Orthorhombic VGeSi from first principles

VGeSi was modelled from TiGeSi (F222; itself made from TiSi2 by substitution) by replacing Ti by V.

The geometry is from PBEsol (VASP, 500 eV cutoff) under symmetry constraints. Values from the machine-learned potential PET-OMat-S follow a separate relaxation.

Computing times, on virtual CPUs of a shared server
Method | k-points | One run
PBEsol (VASP) | 9×9×9 | not given
MS2 (GPAW) | 9×9×9 | 3.5 min on 4 CPUs
PET-OMat-S | n/a | under 1 s on 1 CPU
One run is the wall time to compute the 6-atom cell from scratch, at fixed geometry with those k-points, plus any analysis of its bands, orbitals and charges, which differs between methods.

The density of states is a broadened average over interpolated bands, and can be 20% or more from the value at the Fermi level itself.

Property | PBEsol | PET-OMat-S
Formation energy (eV/atom) | −0.365 | −0.284
Volume per atom (Å³) | 13.35 | 13.81
Bulk modulus (GPa) | n/a | 154
Density of states at E_F (states/eV per atom) | 0.60 | n/a

It has no band gap in PBEsol, and the states at the Fermi level are mainly V d.

At 0 K, PET-OMat-S finds no imaginary vibration in a supercell of 48 atoms.

The crystal is orthorhombic (F222). Its primitive cell in JSON:
{"lattice_angstrom": [[0.0, 4.0757, 4.2431], [2.3159, 0.0, 4.2431], [2.3159, 4.0757, 0.0]], "species": ["Si", "Si", "V", "V", "Ge", "Ge"], "fractional": [[0.837, 0.163, 0.837], [0.163, 0.837, 0.163], [0.5, 0.5, 0.5], [0.75, 0.75, 0.75], [0.0869, 0.4131, 0.0869], [0.4131, 0.0869, 0.4131]]}